Relaxed structures from a DFT study of interstitial Fe in Si2ON2 (Cmc21)

They can include metastable forms and reference structures, such as a clean host or a free molecule. Learned potentials proposed many of the starting structures, and made any amorphous part.

A periodic cell (FeN32O16Si32, charge -1, atomic moments summing to 2.8 μB), relaxed in r2SCAN:
81
Lattice="8.8846 -5.5009 0 -8.8846 -5.5009 0 0 -5.5009 -9.712" pbc="T T T"
Si -2.896 -12.969 -9.678
Si 2.9 -12.967 -9.679
Si -7.309 -10.209 -9.703
Si 7.311 -10.21 -9.703
Si -2.826 -7.474 -9.7
Si 2.831 -7.473 -9.701
O 0.001 -15.351 -9.461
Fe 0 -11.784 -9.527
O -4.478 -12.68 -9.438
O 4.482 -12.684 -9.432
N -6.35 -9.006 -8.955
N -2.384 -8.966 -8.959
N 2.393 -8.966 -8.958
N 6.35 -9.009 -8.955
N -1.958 -11.805 -8.905
N 1.963 -11.798 -8.908
N -6.955 -11.714 -8.949
N 6.96 -11.715 -8.949
Si -1.594 -11.897 -7.261
Si 1.598 -11.895 -7.262
Si -5.97 -9.13 -7.283
Si -2.808 -9.14 -7.318
Si 2.814 -9.139 -7.316
Si 5.974 -9.132 -7.282
Si -1.572 -6.362 -7.277
Si 1.578 -6.361 -7.278
O -4.391 -9.445 -7.071
O 4.396 -9.446 -7.066
O 0.002 -12.249 -7.001
O 0.003 -6.64 -7.007
N -6.896 -10.366 -6.512
N -1.928 -10.377 -6.51
N 1.932 -10.376 -6.511
N 6.901 -10.367 -6.512
N -6.351 -7.63 -6.505
N -2.46 -7.628 -6.524
N 2.466 -7.626 -6.524
N 6.356 -7.633 -6.503
Si -2.826 -7.466 -4.853
Si 2.831 -7.466 -4.854
Si -1.574 -10.227 -4.845
Si 1.578 -10.226 -4.845
Si -5.971 -7.462 -4.848
Si 5.976 -7.463 -4.846
Si -1.575 -4.696 -4.847
Si 1.58 -4.695 -4.847
O 0.002 -9.93 -4.582
O -4.397 -7.128 -4.605
O 4.403 -7.129 -4.603
O 0.003 -4.338 -4.644
N -1.989 -11.72 -4.094
N 1.994 -11.72 -4.094
N -6.351 -8.969 -4.104
N -2.467 -8.967 -4.087
N 2.472 -8.966 -4.086
N 6.356 -8.97 -4.103
N -1.896 -6.224 -4.09
N 1.902 -6.224 -4.09
Si -2.85 -9.098 -2.415
Si 2.855 -9.098 -2.415
Si -7.3 -6.355 -2.43
Si 7.304 -6.356 -2.43
Si -1.593 -6.321 -2.393
Si 1.598 -6.32 -2.394
Si -2.885 -3.598 -2.425
Si 2.89 -3.597 -2.426
O 0.002 -12.125 -2.274
O -4.421 -9.421 -2.187
O 4.426 -9.423 -2.187
O 0.003 -6.668 -2.056
N -1.935 -10.345 -1.666
N 1.938 -10.345 -1.666
N -6.365 -7.582 -1.679
N -2.498 -7.59 -1.651
N 2.504 -7.589 -1.652
N 6.369 -7.582 -1.679
N -1.942 -4.806 -1.706
N 1.949 -4.807 -1.706
O 0.007 -3.214 -0.476
Si -1.175 -4.387 -0.154
Si 1.186 -4.392 -0.151

A periodic cell (FeN32O16Si32, charge +1, atomic moments summing to 2.9 μB), relaxed in r2SCAN:
81
Lattice="8.8846 -5.5009 0 -8.8846 -5.5009 0 0 -5.5009 -9.712" pbc="T T T"
O -0.009 -15.238 -9.517
O -4.446 -12.575 -9.455
O 4.427 -12.573 -9.456
O -0.01 -9.788 -9.454
Fe -0.011 -13.069 -9.172
N -2.489 -14.424 -8.958
N 2.471 -14.424 -8.959
N -6.974 -11.683 -8.975
N -1.864 -11.719 -8.997
N 1.844 -11.719 -8.997
N 6.955 -11.683 -8.975
N -2.528 -8.942 -8.974
N 2.509 -8.942 -8.975
Si -1.608 -11.825 -7.271
Si 1.588 -11.825 -7.271
Si -6.021 -9.082 -7.283
Si -2.883 -9.07 -7.294
Si 2.863 -9.069 -7.295
Si 6.001 -9.082 -7.282
Si -1.579 -6.325 -7.291
Si 1.559 -6.326 -7.291
O -0.01 -12.173 -7.063
O -4.451 -9.413 -7.051
O 4.431 -9.413 -7.052
O -0.01 -6.651 -7.042
N -2.527 -13.064 -6.537
N 2.507 -13.064 -6.537
N -6.958 -10.314 -6.54
N -1.953 -10.313 -6.545
N 1.933 -10.313 -6.546
N 6.939 -10.314 -6.539
N -2.512 -7.562 -6.545
N 2.493 -7.562 -6.544
Si -1.583 -10.171 -4.864
Si 1.564 -10.172 -4.865
Si -6.007 -7.419 -4.856
Si -2.87 -7.415 -4.866
Si 2.85 -7.415 -4.865
Si 5.987 -7.419 -4.856
Si -1.576 -4.665 -4.863
Si 1.556 -4.665 -4.864
O -0.009 -9.849 -4.625
O -4.439 -7.08 -4.611
O 4.419 -7.079 -4.61
O -0.01 -4.314 -4.618
N -1.954 -11.685 -4.117
N 1.935 -11.685 -4.116
N -6.386 -8.934 -4.116
N -2.513 -8.933 -4.119
N 2.494 -8.933 -4.12
N 6.366 -8.934 -4.115
N -1.918 -6.188 -4.113
N 1.898 -6.188 -4.112
Si -2.898 -9.084 -2.453
Si 2.877 -9.084 -2.453
Si -7.321 -6.334 -2.444
Si -1.578 -6.335 -2.436
Si 1.558 -6.335 -2.436
Si 7.301 -6.334 -2.445
Si -2.877 -3.581 -2.441
Si 2.857 -3.581 -2.442
O -0.01 -12.146 -2.186
O -4.461 -9.425 -2.183
O 4.441 -9.424 -2.183
O -0.011 -6.702 -2.1
N -1.962 -10.319 -1.694
N 1.942 -10.319 -1.695
N -6.391 -7.57 -1.682
N -2.54 -7.564 -1.704
N 2.519 -7.564 -1.703
N 6.372 -7.57 -1.683
N -1.933 -4.817 -1.689
N 1.913 -4.817 -1.69
Si -2.888 -7.426 -0.03
Si 2.868 -7.426 -0.03
Si -7.301 -4.678 -0.031
Si 7.282 -4.677 -0.03
Si -1.567 -4.648 -0.022
Si 1.547 -4.648 -0.022
Si -2.884 -1.918 -0.012
Si 2.864 -1.918 -0.011

A periodic cell (FeN32O16Si32, charge +3, atomic moments summing to 4.7 μB), relaxed in r2SCAN:
81
Lattice="8.8846 -5.5009 0 -8.8846 -5.5009 0 0 -5.5009 -9.712" pbc="T T T"
O -0.009 -15.032 -9.558
Fe -0.007 -12.935 -9.469
O -0.01 -9.911 -9.46
O -4.497 -12.546 -9.437
O 4.479 -12.543 -9.441
N -1.862 -11.761 -9.035
N 1.843 -11.76 -9.033
N -7.029 -11.665 -8.968
N 7.011 -11.665 -8.969
N -2.503 -8.935 -8.964
N 2.482 -8.935 -8.962
N -2.485 -14.405 -8.949
N 2.468 -14.404 -8.948
O -0.01 -12.318 -7.366
Si -1.628 -11.845 -7.276
Si 1.608 -11.845 -7.275
Si -6.001 -9.096 -7.26
Si -2.86 -9.069 -7.284
Si 2.841 -9.069 -7.283
Si 5.982 -9.096 -7.261
Si -1.567 -6.32 -7.268
Si 1.548 -6.32 -7.268
O -4.43 -9.425 -7.066
O 4.411 -9.425 -7.068
O -0.01 -6.644 -6.997
N -1.906 -10.329 -6.562
N 1.888 -10.33 -6.561
N -2.537 -13.068 -6.533
N 2.517 -13.068 -6.532
N -6.951 -10.313 -6.523
N 6.931 -10.314 -6.524
N -2.501 -7.564 -6.539
N 2.481 -7.564 -6.538
Si -1.577 -10.182 -4.86
Si 1.558 -10.181 -4.859
Si -2.855 -7.419 -4.86
Si 2.835 -7.419 -4.86
Si -5.985 -7.416 -4.845
Si 5.965 -7.416 -4.845
Si -1.571 -4.655 -4.848
Si 1.551 -4.654 -4.848
O -0.01 -9.86 -4.612
O -4.419 -7.067 -4.599
O 4.399 -7.068 -4.599
O -0.01 -4.288 -4.605
N -1.959 -11.691 -4.119
N 1.94 -11.69 -4.118
N -6.363 -8.938 -4.113
N -2.511 -8.942 -4.123
N 2.491 -8.941 -4.121
N 6.343 -8.938 -4.113
N -1.876 -6.201 -4.094
N 1.856 -6.201 -4.093
Si -2.888 -9.106 -2.462
Si 2.867 -9.107 -2.461
Si -7.329 -6.342 -2.451
Si 7.309 -6.341 -2.451
Si -1.594 -6.328 -2.418
Si 1.571 -6.327 -2.418
Si -2.894 -3.569 -2.442
Si 2.874 -3.57 -2.441
O -0.01 -12.154 -2.187
O -4.448 -9.403 -2.154
O 4.428 -9.398 -2.153
O -0.011 -6.703 -1.889
N -1.949 -10.324 -1.688
N 1.93 -10.325 -1.687
N -6.403 -7.57 -1.678
N -2.498 -7.595 -1.669
N 2.472 -7.596 -1.667
N 6.384 -7.57 -1.679
N -1.957 -4.817 -1.69
N 1.936 -4.817 -1.689
Si -2.975 -7.441 -0.032
Si 2.956 -7.44 -0.032
Si -7.298 -4.662 -0.03
Si 7.28 -4.662 -0.032
Si -1.586 -4.633 -0.037
Si 1.566 -4.632 -0.036
Si -2.831 -1.906 -0.01
Si 2.812 -1.906 -0.009

A periodic cell (FeN32O16Si32, charge +1, atomic moments summing to 2.9 μB), relaxed in r2SCAN:
81
Lattice="8.8846 -5.5009 0 -8.8846 -5.5009 0 0 -5.5009 -9.712" pbc="T T T"
Si -7.307 -10.172 -9.707
Si 7.317 -10.169 -9.707
O 0.005 -15.315 -9.466
O -4.449 -12.591 -9.472
O 4.458 -12.591 -9.466
O 0.005 -9.855 -9.453
N -2.514 -14.441 -8.983
N 2.525 -14.444 -8.985
N -6.949 -11.691 -8.987
N -1.938 -11.695 -8.979
N 1.945 -11.698 -8.981
N 6.958 -11.688 -8.987
N -2.494 -8.943 -8.986
N 2.506 -8.946 -8.986
Si -1.566 -11.846 -7.306
Si 1.574 -11.847 -7.308
Si -6 -9.091 -7.304
Si -2.865 -9.087 -7.312
Si 2.875 -9.09 -7.312
Si 6.01 -9.09 -7.302
Si -1.565 -6.337 -7.305
Si 1.575 -6.338 -7.306
O 0.004 -12.171 -7.054
O -4.432 -9.419 -7.053
O 4.442 -9.422 -7.053
O 0.005 -6.664 -7.06
N -2.499 -13.08 -6.552
N 2.507 -13.082 -6.553
N -6.933 -10.329 -6.556
N -1.936 -10.328 -6.557
N 1.943 -10.33 -6.558
N 6.945 -10.327 -6.554
N -2.493 -7.578 -6.556
N 2.503 -7.58 -6.557
Si -1.595 -10.187 -4.89
Si 1.598 -10.189 -4.891
Si -6.004 -7.437 -4.883
Si -2.866 -7.418 -4.887
Si 2.875 -7.422 -4.888
Si 6.013 -7.436 -4.882
Si -1.563 -4.676 -4.883
Si 1.576 -4.678 -4.883
O 0.002 -9.826 -4.619
O -4.436 -7.101 -4.628
O 4.445 -7.111 -4.625
O 0.007 -4.351 -4.631
N -1.946 -11.688 -4.124
N 1.952 -11.691 -4.126
N -6.379 -8.942 -4.124
N -2.486 -8.93 -4.114
N 2.491 -8.933 -4.115
N 6.395 -8.94 -4.121
N -1.935 -6.188 -4.125
N 1.946 -6.19 -4.126
Fe 0.008 -9.258 -2.54
Si -7.305 -6.354 -2.459
Si 7.311 -6.352 -2.458
Si -1.574 -6.346 -2.455
Si 1.585 -6.347 -2.456
Si -2.848 -3.597 -2.45
Si 2.858 -3.597 -2.45
Si -2.904 -9.072 -2.448
Si 2.913 -9.074 -2.449
O 0.003 -12.174 -2.217
O -4.454 -9.459 -2.182
O 4.464 -9.462 -2.188
O 0.005 -6.833 -2.239
N -1.854 -10.275 -1.719
N 1.863 -10.278 -1.72
N -6.368 -7.571 -1.696
N -2.535 -7.561 -1.697
N 2.546 -7.563 -1.697
N 6.373 -7.57 -1.695
N -1.886 -4.825 -1.7
N 1.896 -4.826 -1.702
Si -2.883 -7.42 -0.013
Si 2.893 -7.422 -0.013
Si -1.559 -4.683 -0.012
Si 1.568 -4.684 -0.013
Si -2.862 -1.929 -0.015
Si 2.871 -1.932 -0.016

A periodic cell (FeN32O16Si32, charge +1, atomic moments summing to 2.9 μB), relaxed in r2SCAN:
81
Lattice="8.8846 -5.5009 0 -8.8846 -5.5009 0 0 -5.5009 -9.712" pbc="T T T"
Si -2.865 -12.943 -9.709
Si 2.907 -12.943 -9.71
Si -7.287 -10.196 -9.69
Si -1.544 -10.203 -9.709
Si 7.327 -10.192 -9.688
O 0.021 -15.336 -9.476
O -4.433 -12.614 -9.459
O 4.475 -12.615 -9.461
O 0.022 -9.878 -9.441
N -2.495 -14.46 -8.962
N 2.536 -14.462 -8.967
N -6.93 -11.711 -8.967
N -1.921 -11.716 -8.966
N 1.962 -11.716 -8.967
N 6.972 -11.71 -8.967
N -2.479 -8.964 -8.967
N 2.52 -8.964 -8.969
Si -1.55 -11.866 -7.293
Si 1.594 -11.867 -7.293
Si -5.985 -9.111 -7.287
Si -2.849 -9.109 -7.295
Si 2.891 -9.109 -7.297
Si 6.026 -9.11 -7.283
Si -1.549 -6.358 -7.286
Si 1.591 -6.358 -7.286
O 0.022 -12.187 -7.041
O -4.416 -9.44 -7.038
O 4.457 -9.438 -7.036
O 0.021 -6.685 -7.041
N -2.481 -13.1 -6.537
N 2.525 -13.102 -6.538
N -1.919 -10.35 -6.54
N 1.963 -10.351 -6.541
N -6.92 -10.348 -6.538
N 6.961 -10.348 -6.537
N -2.474 -7.601 -6.536
N 2.517 -7.602 -6.536
Si -1.573 -10.211 -4.875
Si 1.619 -10.212 -4.876
Si -5.984 -7.462 -4.869
Si 6.029 -7.459 -4.868
Si -2.844 -7.441 -4.867
Si 2.89 -7.439 -4.867
Si -1.549 -4.695 -4.865
Si 1.59 -4.697 -4.867
O 0.023 -9.852 -4.612
O -4.416 -7.138 -4.606
O 4.461 -7.13 -4.608
O 0.021 -4.371 -4.612
N -1.931 -11.712 -4.11
N 1.977 -11.714 -4.111
N -6.369 -8.961 -4.103
N -2.459 -8.952 -4.095
N 2.507 -8.952 -4.1
N 6.408 -8.96 -4.102
N -1.919 -6.206 -4.107
N 1.961 -6.207 -4.106
Fe 0.024 -9.358 -2.508
Si -2.885 -9.092 -2.432
Si 2.93 -9.093 -2.436
Si -7.278 -6.368 -2.444
Si -1.556 -6.361 -2.436
Si 1.596 -6.363 -2.436
Si 7.323 -6.365 -2.444
Si -2.832 -3.614 -2.431
Si 2.876 -3.615 -2.432
O 0.023 -12.149 -2.206
O -4.436 -9.473 -2.173
O 0.02 -6.805 -2.207
O -4.405 -3.972 -2.172
N -1.857 -10.303 -1.693
N 1.899 -10.305 -1.696
N -6.357 -7.59 -1.68
N -2.512 -7.584 -1.679
N 2.553 -7.587 -1.68
N 6.401 -7.59 -1.679
N -1.88 -4.845 -1.682
N 1.922 -4.845 -1.685
Si 1.586 -4.704 0
Si -2.844 -1.952 0.001
Si 2.886 -1.952 0

A periodic cell (FeN32O16Si32, atomic moments summing to 2.1 μB), relaxed in r2SCAN:
81
Lattice="8.8846 -5.5009 0 -8.8846 -5.5009 0 0 -5.5009 -9.712" pbc="T T T"
Si -2.887 -12.931 -9.71
Si 2.881 -12.922 -9.708
Si -7.32 -10.173 -9.668
Si 7.312 -10.181 -9.669
O -4.453 -12.601 -9.454
O 4.449 -12.599 -9.457
O -0.005 -15.329 -9.379
O -0.006 -9.874 -9.45
N -2.524 -14.447 -8.957
N 2.511 -14.436 -8.955
N -6.945 -11.688 -8.954
N -1.951 -11.697 -8.961
N 1.949 -11.687 -8.959
N 6.943 -11.698 -8.955
N -2.499 -8.936 -8.97
N 2.485 -8.926 -8.968
Si -1.579 -11.851 -7.288
Si 1.572 -11.844 -7.287
Si -6.008 -9.09 -7.28
Si -2.868 -9.092 -7.297
Si 2.857 -9.084 -7.296
Si 5.997 -9.098 -7.282
Si -1.577 -6.348 -7.28
Si 1.571 -6.34 -7.279
O -0.003 -12.174 -7.05
O -4.438 -9.421 -7.04
O 4.426 -9.421 -7.042
O -0.002 -6.661 -7.037
N -2.508 -13.093 -6.536
N 2.503 -13.083 -6.535
N -6.937 -10.332 -6.527
N -1.953 -10.339 -6.538
N 1.941 -10.331 -6.538
N 6.924 -10.34 -6.529
N -2.493 -7.592 -6.525
N 2.489 -7.583 -6.523
Si -1.591 -10.214 -4.862
Si 1.585 -10.207 -4.861
Si 6.005 -7.452 -4.861
Si -6.013 -7.447 -4.859
Si -2.867 -7.445 -4.853
Si 2.861 -7.438 -4.852
Si -1.581 -4.691 -4.855
Si 1.57 -4.683 -4.853
O -0.004 -9.782 -4.667
O -4.439 -7.122 -4.609
O 4.434 -7.117 -4.61
O -0.006 -4.362 -4.621
N -1.919 -11.732 -4.133
N 1.917 -11.722 -4.131
N -6.378 -8.954 -4.101
N -2.496 -8.961 -4.087
N 2.488 -8.953 -4.086
N 6.363 -8.963 -4.104
N -1.938 -6.207 -4.101
N 1.934 -6.199 -4.099
Fe -0.008 -9.762 -2.571
Si -7.488 -6.353 -2.473
Si 7.476 -6.361 -2.472
Si -2.885 -9.093 -2.415
Si 2.875 -9.087 -2.412
Si -1.58 -6.332 -2.425
Si 1.574 -6.325 -2.423
Si -2.873 -3.564 -2.421
Si 2.863 -3.555 -2.419
O -4.447 -9.437 -2.154
O -0.003 -6.687 -2.176
O 4.436 -9.436 -2.149
O -0.003 -1.677 -2.125
N -1.854 -10.303 -1.666
N 1.844 -10.295 -1.665
N -2.508 -7.578 -1.672
N 2.504 -7.569 -1.671
N -6.363 -7.521 -1.703
N 6.358 -7.531 -1.705
N -1.942 -4.819 -1.677
N 1.929 -4.81 -1.675
Si -1.576 -4.682 -0.002
Si 1.565 -4.674 -0.001
Si -2.866 -1.923 -0.03
Si 2.86 -1.916 -0.029

A periodic cell (FeN32O16Si32, atomic moments summing to 2.2 μB), relaxed in r2SCAN:
81
Lattice="8.8846 -5.5009 0 -8.8846 -5.5009 0 0 -5.5009 -9.712" pbc="T T T"
O -4.429 -12.608 -9.483
O 4.443 -12.607 -9.482
O 0.007 -9.851 -9.492
O 0.007 -15.359 -9.429
N -2.49 -14.435 -8.975
N 2.504 -14.434 -8.971
N -6.918 -11.688 -8.985
N -1.933 -11.689 -8.971
N 1.947 -11.689 -8.969
N 6.934 -11.691 -8.989
N -2.494 -8.939 -8.971
N 2.504 -8.938 -8.968
Si -1.569 -11.834 -7.303
Si 1.582 -11.835 -7.301
Si -5.99 -9.078 -7.299
Si -2.864 -9.092 -7.301
Si 2.876 -9.092 -7.299
Si 6.003 -9.078 -7.303
Si -1.59 -6.36 -7.322
Si 1.602 -6.36 -7.32
O 0.006 -12.22 -7.05
O 0.007 -6.658 -7.104
O -4.434 -9.447 -7.044
O 4.447 -9.447 -7.047
N -6.991 -10.305 -6.56
N 7.002 -10.306 -6.567
N -2.513 -7.571 -6.551
Fe 0.004 -4.104 -6.644
N -2.499 -13.075 -6.55
N 2.512 -13.074 -6.547
N -1.919 -10.322 -6.55
N 1.932 -10.322 -6.547
N 2.524 -7.571 -6.548
Si -1.565 -10.173 -4.869
Si 1.58 -10.173 -4.867
Si -6.002 -7.434 -4.863
Si -2.848 -7.399 -4.865
Si 2.863 -7.399 -4.863
Si 6.017 -7.436 -4.865
Si -1.348 -4.607 -4.764
Si 1.368 -4.607 -4.762
O 0.007 -9.855 -4.623
O -4.429 -7.097 -4.626
O 4.445 -7.096 -4.627
N -1.942 -11.684 -4.122
N 1.958 -11.683 -4.119
N -6.39 -8.931 -4.12
N -2.484 -8.926 -4.127
N 2.499 -8.926 -4.124
N 6.405 -8.933 -4.123
N -1.893 -6.175 -4.139
N 1.909 -6.177 -4.135
O 0.009 -4.425 -3.769
Si -2.859 -9.073 -2.456
Si 2.873 -9.075 -2.452
Si -1.542 -6.325 -2.456
Si 1.556 -6.325 -2.453
Si -2.863 -3.59 -2.456
Si 2.876 -3.59 -2.453
Si -7.305 -6.337 -2.447
Si 7.318 -6.336 -2.449
O 0.006 -12.15 -2.195
O -4.429 -9.4 -2.216
O 4.443 -9.402 -2.214
O 0.006 -6.699 -2.123
N -1.93 -10.318 -1.696
N 1.945 -10.32 -1.693
N -6.38 -7.577 -1.691
N -2.489 -7.568 -1.701
N 2.502 -7.569 -1.699
N 6.391 -7.577 -1.695
N -1.973 -4.838 -1.677
N 1.988 -4.839 -1.674
Si -2.856 -7.421 -0.032
Si 2.869 -7.421 -0.03
Si -7.296 -4.677 -0.023
Si -1.569 -4.679 -0.024
Si 1.582 -4.679 -0.022
Si 7.31 -4.678 -0.026
Si -2.874 -1.937 -0.03
Si 2.887 -1.936 -0.026

A periodic cell (FeN32O16Si32, charge -1, atomic moments summing to 1.1 μB), relaxed in r2SCAN:
81
Lattice="8.8846 -5.5009 0 -8.8846 -5.5009 0 0 -5.5009 -9.712" pbc="T T T"
O -4.447 -12.634 -9.498
O 4.437 -12.634 -9.5
O -0.005 -9.896 -9.474
O -0.004 -15.299 -9.356
N -2.504 -14.462 -8.969
N 2.495 -14.464 -8.97
N -1.953 -11.708 -8.968
N 1.944 -11.709 -8.966
N -2.495 -8.944 -8.963
N 2.483 -8.945 -8.962
N -6.892 -11.681 -8.929
N 6.883 -11.68 -8.93
Si 1.576 -11.852 -7.293
Si -1.586 -11.849 -7.296
Si -6.017 -9.107 -7.301
Si -2.869 -9.095 -7.296
Si 2.859 -9.096 -7.296
Si 6.008 -9.104 -7.301
Si -1.585 -6.345 -7.285
Si 1.576 -6.347 -7.284
O -4.443 -9.426 -7.05
O 4.433 -9.425 -7.05
O -0.005 -6.66 -7.053
O -0.005 -12.196 -7.015
N -1.941 -10.335 -6.554
N 1.934 -10.338 -6.553
N -2.511 -13.094 -6.541
N 2.5 -13.097 -6.54
N -6.935 -10.341 -6.522
N 6.928 -10.338 -6.523
N -2.504 -7.592 -6.522
N 2.492 -7.595 -6.519
Si -1.544 -10.16 -4.876
Si 1.535 -10.161 -4.876
Si -6.022 -7.43 -4.858
Si 6.014 -7.428 -4.859
Si -1.586 -4.695 -4.854
Si 1.579 -4.697 -4.853
Si 2.875 -7.451 -4.847
Si -2.884 -7.45 -4.849
O -0.003 -9.58 -4.732
O -4.454 -7.087 -4.608
O 4.446 -7.088 -4.609
O -0.003 -4.37 -4.62
Fe -0.006 -12.341 -4.085
N -1.894 -11.702 -4.145
N 1.884 -11.704 -4.143
N -6.381 -8.952 -4.108
N -2.538 -8.97 -4.111
N 2.529 -8.972 -4.111
N 6.376 -8.95 -4.108
N -1.948 -6.209 -4.104
N 1.939 -6.209 -4.102
Si -2.856 -9.146 -2.426
Si 2.848 -9.146 -2.426
Si -1.583 -6.358 -2.429
Si 1.573 -6.358 -2.427
Si -2.872 -3.574 -2.421
Si 2.865 -3.576 -2.42
Si -7.633 -6.429 -2.299
Si 7.628 -6.426 -2.298
O -4.444 -9.42 -2.173
O 4.437 -9.413 -2.172
O -0.005 -6.664 -2.189
N -1.887 -10.352 -1.689
N 1.883 -10.355 -1.689
N -6.427 -7.589 -1.679
N -2.493 -7.61 -1.685
N 2.481 -7.611 -1.683
N 6.421 -7.587 -1.679
N -1.961 -4.847 -1.681
N 1.952 -4.848 -1.68
O -0.003 -1.091 -1.139
Si -2.874 -7.459 -0.016
Si 2.864 -7.459 -0.015
Si -7.349 -4.707 -0.009
Si -1.582 -4.69 -0.011
Si 1.572 -4.692 -0.01
Si 7.34 -4.704 -0.009
Si -2.862 -1.93 -0.022
Si 2.853 -1.932 -0.021

A periodic cell (FeN64O32Si64, charge +2, atomic moments summing to 3.9 μB), relaxed in r2SCAN:
161
Lattice="-8.8846 0 9.712 8.8846 0 9.712 -8.8846 11.0019 0" pbc="T T T"
N -6.39 7.574 0.759
Si -2.879 1.919 2.44
Si -1.607 4.672 2.446
Si -6.015 7.423 2.431
Si -7.317 10.175 2.44
O -4.442 7.083 2.679
O -8.885 9.852 2.689
N -1.933 0.695 3.177
N 1.933 0.695 3.177
N -2.519 3.439 3.185
N -6.943 6.183 3.189
N -6.376 8.942 3.177
Si -1.57 0.83 4.861
Si 1.571 0.83 4.862
Si -6.032 3.578 4.853
Si -2.893 3.584 4.873
Si -7.32 6.336 4.858
Si -1.574 6.333 4.859
Si -11.757 9.084 4.855
Si -6.011 9.084 4.855
O 0 1.169 5.101
O -4.463 3.921 5.112
O -8.884 6.678 5.118
O -4.441 9.408 5.103
N -6.382 2.061 5.601
N -2.509 2.07 5.606
N 2.509 2.07 5.606
N -6.994 4.803 5.619
N -1.945 4.82 5.603
N -6.377 7.567 5.606
N -2.503 7.566 5.606
N -10.823 10.32 5.608
N -6.946 10.32 5.609
Si -5.998 1.907 7.261
Si -2.862 1.92 7.285
Si 2.862 1.92 7.286
Si -7.309 4.671 7.293
Si -1.57 4.673 7.281
Si 1.57 4.673 7.281
Si -11.767 7.432 7.275
Si -6.002 7.432 7.275
Si -2.868 7.418 7.284
Si -10.454 10.169 7.284
Si -7.315 10.169 7.284
Si -1.571 10.162 7.274
O -4.436 1.592 7.539
O 4.437 1.592 7.539
O 0 4.339 7.517
O -4.439 7.088 7.534
O -8.885 9.834 7.531
O -8.885 4.297 7.746
N -6.94 0.682 8.028
N -1.935 0.681 8.035
N 1.935 0.681 8.035
N -6.373 3.423 8.03
N -2.502 3.435 8.036
N 2.502 3.435 8.036
N -10.824 6.185 8.027
N -6.945 6.185 8.027
N -1.937 6.182 8.035
N 1.937 6.182 8.035
N -11.396 8.934 8.039
N -6.374 8.934 8.039
N -2.496 8.931 8.037
Si -7.281 0.824 9.688
Si -1.569 0.821 9.71
Si 1.57 0.821 9.71
Si 7.281 0.824 9.688
Si -5.957 3.573 9.682
Si -2.843 3.584 9.713
Si 2.843 3.584 9.713
Si 5.957 3.573 9.682
Si -1.566 6.337 9.709
Si 1.566 6.337 9.709
Si -10.459 6.363 9.687
Si -7.31 6.363 9.688
Si -14.916 9.078 9.71
Si -11.777 9.085 9.709
Si -5.992 9.085 9.709
Si -2.853 9.077 9.71
O -8.885 1.386 9.901
O 0 1.143 9.967
O -4.425 3.941 9.979
O 4.426 3.941 9.979
O -8.884 6.647 9.96
O 0 6.673 9.953
O -13.348 9.418 9.967
O -4.421 9.418 9.967
Fe -8.884 3.476 10.064
N -10.721 4.755 10.411
N -7.048 4.754 10.411
N -6.413 2.096 10.467
N -2.499 2.068 10.458
N 2.5 2.068 10.458
N 6.413 2.096 10.467
N -1.928 4.826 10.466
N 1.928 4.825 10.466
N -11.407 7.552 10.46
N -6.362 7.552 10.461
N -2.494 7.574 10.471
N -15.874 10.331 10.458
N -10.835 10.311 10.462
N -6.934 10.311 10.463
N -1.895 10.33 10.458
Si -2.858 1.923 12.133
Si 2.859 1.923 12.133
Si -1.566 4.676 12.141
Si 1.567 4.676 12.141
Si -11.763 7.43 12.142
Si -6.006 7.43 12.142
Si -2.869 7.422 12.143
Si -10.456 10.17 12.134
Si -7.314 10.17 12.134
Si -6.005 1.919 12.152
O -8.884 4.244 12.214
Si -7.277 4.672 12.158
Si -1.568 10.175 12.152
O -4.439 1.596 12.36
O 4.439 1.596 12.36
O 0 4.348 12.398
O -4.443 7.083 12.391
O -8.885 9.839 12.377
N -1.941 0.679 12.889
N 1.941 0.679 12.889
N -6.366 3.439 12.897
N -2.497 3.434 12.892
N 2.498 3.434 12.892
N -10.809 6.18 12.878
N -6.959 6.179 12.878
N -1.941 6.183 12.901
N -11.385 8.93 12.891
N -6.385 8.93 12.891
N -2.509 8.941 12.889
Si -1.567 0.822 14.56
Si 1.568 0.822 14.56
Si -5.991 3.584 14.585
Si -2.852 3.578 14.565
Si -7.31 6.333 14.572
Si -1.563 6.336 14.57
Si -11.757 9.079 14.565
Si -6.012 9.079 14.565
O 0 1.155 14.819
O -4.421 3.921 14.823
O -8.884 6.646 14.796
O -4.443 9.408 14.815
N -2.502 2.061 15.313
N -6.94 4.819 15.315
N -1.89 4.803 15.331
N -6.381 7.566 15.319
N -2.507 7.567 15.318
N -10.823 10.315 15.318
N -6.946 10.315 15.318
Si -2.886 1.908 16.973
Si -1.576 4.671 17.005
Si -6.016 7.418 16.996
Si -7.314 10.162 16.986
O -4.445 7.088 17.247
O -8.885 9.861 17.254
N -1.945 0.682 17.739
N -2.512 3.423 17.742
N -6.388 8.931 17.749
